Relaxed structures: Rh2CuSi

In Rh2CuSi, a fraction x of the Si atoms was replaced by Sn. Every composition used one cell of 12 atoms with 3 of these sites, and the atoms and the lattice relaxed.

Rh2CuSi (Immm), relaxed in r2SCAN (our DFT code):
{"group": "Immm", "cell": {"a": 4.129, "b": 4.13, "c": 5.839}, "sites": [["Cu", "2a", 0, 0, 0], ["Rh", "4j", 0, 0.5, 0.25], ["Si", "2c", 0, 0, 0.5]]}

Rh2CuSi (Immm), relaxed in PBEsol (our DFT code):
{"group": "Immm", "cell": {"a": 4.117, "b": 4.119, "c": 5.823}, "sites": [["Cu", "2a", 0, 0, 0], ["Rh", "4j", 0, 0.5, 0.25], ["Si", "2c", 0, 0, 0.5]]}

Rh2CuSi (Immm), relaxed in optPBE-vdW (VASP):
{"group": "Immm", "cell": {"a": 4.185, "b": 4.186, "c": 5.919}, "sites": [["Cu", "2a", 0, 0, 0], ["Rh", "4j", 0, 0.5, 0.25], ["Si", "2c", 0, 0, 0.5]]}

Rh2CuSi (Immm), relaxed in HSE06 (our DFT code):
{"group": "Immm", "cell": {"a": 4.12, "b": 4.125, "c": 5.825}, "sites": [["Cu", "2a", 0, 0, 0], ["Rh", "4j", 0, 0.5, 0.2499], ["Si", "2c", 0, 0, 0.5]]}

Rh6Cu3SnSi2 (Immm), relaxed in PBEsol (our DFT code):
{"group": "Immm", "cell": {"a": 4.175, "b": 5.992, "c": 12.493}, "sites": [["Cu", "2a", 0, 0, 0], ["Cu", "4i", 0, 0, 0.3405], ["Rh", "4h", 0, 0.2713, 0.5], ["Rh", "8l", 0, 0.2394, 0.1731], ["Si", "4j", 0, 0.5, 0.3302], ["Sn", "2d", 0, 0.5, 0]]}

Rh6Cu3SnSi2 (Immm), relaxed in optPBE-vdW (VASP):
{"group": "Immm", "cell": {"a": 4.249, "b": 6.09, "c": 12.705}, "sites": [["Cu", "2a", 0, 0, 0], ["Cu", "4i", 0, 0, 0.3408], ["Rh", "4h", 0, 0.2717, 0.5], ["Rh", "8l", 0, 0.2393, 0.1735], ["Si", "4j", 0, 0.5, 0.3301], ["Sn", "2d", 0, 0.5, 0]]}

Rh6Cu3SnSi2 (Immm), relaxed in HSE06 (our DFT code):
{"group": "Immm", "cell": {"a": 4.191, "b": 5.98, "c": 12.526}, "sites": [["Cu", "2a", 0, 0, 0], ["Cu", "4i", 0, 0, 0.3403], ["Rh", "4h", 0, 0.2703, 0.5], ["Rh", "8l", 0, 0.2403, 0.1731], ["Si", "4j", 0, 0.5, 0.3304], ["Sn", "2d", 0, 0.5, 0]]}

Rh6Cu3Sn2Si (Immm), relaxed in PBEsol (our DFT code):
{"group": "Immm", "cell": {"a": 4.242, "b": 6.107, "c": 12.695}, "sites": [["Cu", "2d", 0, 0.5, 0], ["Cu", "4j", 0, 0.5, 0.3253], ["Rh", "4h", 0, 0.2724, 0.5], ["Rh", "8l", 0, 0.2365, 0.1578], ["Si", "2a", 0, 0, 0], ["Sn", "4i", 0, 0, 0.3355]]}

Rh6Cu3Sn2Si (Immm), relaxed in optPBE-vdW (VASP):
{"group": "Immm", "cell": {"a": 4.32, "b": 6.21, "c": 12.918}, "sites": [["Cu", "2d", 0, 0.5, 0], ["Cu", "4j", 0, 0.5, 0.3248], ["Rh", "4h", 0, 0.2728, 0.5], ["Rh", "8l", 0, 0.236, 0.1571], ["Si", "2a", 0, 0, 0], ["Sn", "4i", 0, 0, 0.3355]]}

Rh2CuSn (I4/mmm), relaxed in r2SCAN (our DFT code):
{"group": "I4/mmm", "cell": {"a": 4.351, "c": 6.155}, "sites": [["Cu", "2a", 0, 0, 0], ["Rh", "4d", 0, 0.5, 0.25], ["Sn", "2b", 0, 0, 0.5]]}

Rh2CuSn (started in I4/mmm), relaxed in PBEsol (our DFT code):
{"group": "Fm-3m", "cell": {"a": 6.128}, "sites": [["Cu", "4a", 0, 0, 0], ["Rh", "8c", 0.25, 0.25, 0.25], ["Sn", "4b", 0, 0, 0.5]]}

Rh2CuSn (started in I4/mmm), relaxed in optPBE-vdW (VASP):
{"group": "Fm-3m", "cell": {"a": 6.238}, "sites": [["Cu", "4a", 0, 0, 0], ["Rh", "8c", 0.25, 0.25, 0.25], ["Sn", "4b", 0, 0, 0.5]]}

Rh2CuSn (started in I4/mmm), relaxed in HSE06 (our DFT code):
{"group": "Immm", "cell": {"a": 4.344, "b": 4.345, "c": 6.145}, "sites": [["Cu", "2a", 0, 0, 0], ["Rh", "4j", 0, 0.5, 0.25], ["Sn", "2c", 0, 0, 0.5]]}
